Cubic LaYSc2O6 from first principles

LaYSc2O6 was derived from LaYAl2O6 (Fm-3m; itself made from LaAlO3 by substitution) by replacing Al by Sc.

PBEsol: plane-wave DFT (VASP), gave the structure
MACE-MPA-0: machine-learned potential, relaxed for itself
rSCAN: meta-GGA DFT (VASP), at the PBEsol geometry

Computing times, on virtual CPUs of a shared server
Method | k-points | One run
PBEsol (VASP) | 8×8×8 | 2.6 min on 1 CPU
rSCAN (VASP) | 8×8×8 | 4.5 min on 2 CPUs
MACE-MPA-0 | n/a | under 1 s on 1 CPU
One run is the wall time to compute the 10-atom cell from scratch, at fixed geometry with those k-points, plus any analysis of its bands, orbitals and charges, which differs between methods.

A machine-learned potential finds that this structure, once disturbed, distorts and gains at least 308 meV per atom.

The crystal is cubic (Fm-3m). Its primitive cell in POSCAR format:
LaYSc2O6
1.0
0 4.0025 4.0025
4.0025 0 4.0025
4.0025 4.0025 0
O Sc Y La
6 2 1 1
Direct
0.5 0 0.5
0.5 0.5 0
0 0.5 0.5
0 0.5 0
0 0 0.5
0.5 0 0
0.25 0.25 0.25
0.75 0.75 0.75
0 0 0
0.5 0.5 0.5

Sc has 6 O at 2.00 Å.

Property | Method and value
Band gap (eV) | PBEsol gives 2.46, rSCAN gives 2.98
Formation energy (eV/atom) | PBEsol gives −3.307, MACE-MPA-0 gives −3.351
Volume per atom (Å³) | PBEsol gives 12.82, MACE-MPA-0 gives 13.24
Bulk modulus (GPa) | MACE-MPA-0 gives 164
Harmonic-mean electron mass (m_e) | PBEsol gives 0.564
Harmonic-mean hole mass (m_e) | PBEsol gives 0.69

In PBEsol the gap is direct; the valence edge is mainly O p; the conduction edge is mainly Y d and La d.

At 0 K, MACE-MPA-0 finds it unstable, with imaginary vibration at the zone centre (down to 309i cm⁻¹).